Relaxed structures: HfZr2TiO8

In HfZr2TiO8, every O atom was replaced by S or Se. Each began in the structure of HfZr2TiO8, and the atoms and the lattice relaxed within its symmetry.

HfZr2TiS8 (Amm2), relaxed in PBEsol (Quantum ESPRESSO):
{"group": "Amm2", "cell": {"a": 3.569, "b": 9.927, "c": 15.555}, "sites": [["Hf", "2a", 0, 0, 0.54], ["S", "2b", 0.5, 0, 0.1704], ["S", "2b", 0.5, 0, 0.437], ["S", "2b", 0.5, 0, 0.6651], ["S", "2b", 0.5, 0, 0.9584], ["S", "4d", 0, 0.2391, 0.8083], ["S", "4d", 0, 0.2454, 0.0761], ["Ti", "2a", 0, 0, 0.0505], ["Zr", "4e", 0.5, 0.25, 0.7048]]}
